Monoclinic Al3Se2S from first principles

This crystal was built from Sc3Se2S (Immm) by replacing Sc by Al, then rearranging the S and Se atoms into a pattern of space group C2/m.

Method
The geometry is from r2SCAN (VASP, 450 eV cutoff) under symmetry constraints. Values from the machine-learned potential PET-MAD-S 1.6 follow a separate relaxation.

Computing times, on virtual CPUs of a shared Intel Xeon server
Method | k-points | One run
r2SCAN (VASP) | 6×6×6 | not given
r2SCAN (GPAW) | 6×6×6 | 3.2 min on 8 CPUs
HSE06 (VASP) | 6×6×6 | not given
PET-MAD-S 1.6 | n/a | under 1 s on 1 CPU
One run is the wall time to compute the 12-atom cell from scratch, at fixed geometry with those k-points, plus any analysis of its bands, orbitals and charges, which differs between methods. HSE06 (VASP) takes its exact exchange from every second k-point along each axis.

The formation energy's elemental references include the S8 molecule. The density of states is a broadened average over interpolated bands, and can be 20% or more from the value at the Fermi level itself. The k-mesh alone can make changes of about 3% in the density of states, so its trend here is hardly resolved.

Structure
The crystal is monoclinic, C2/m (No. 12), with a = 6.580 Å, b = 11.310 Å, c = 6.515 Å, β = 109.1°. Its sites are S 4g (0, 0.3304, 0); Se 4h (0, 0.1688, 1/2), 2a (0, 0, 0), 2d (0, 1/2, 1/2); Al 8j (0.251, 0.1712, 0.242), 4i (0.740, 0, 0.242).

Properties
Property | r2SCAN | PET-MAD-S 1.6
Formation energy (eV/atom) | −0.460 | −0.552
Volume per atom (Å³) | 19.09 | 18.70
Bulk modulus (GPa) | n/a | 66
Density of states within 0.4 eV of E_F (states/eV per atom) | 0.38 | n/a

It has no band gap in r2SCAN. It has none in HSE06 either. RPA@r2SCAN in the program VASP has no result, as it didn't converge within the allowed steps.

Stability
At 0 K, PET-MAD-S 1.6 finds no imaginary vibration at the zone centre.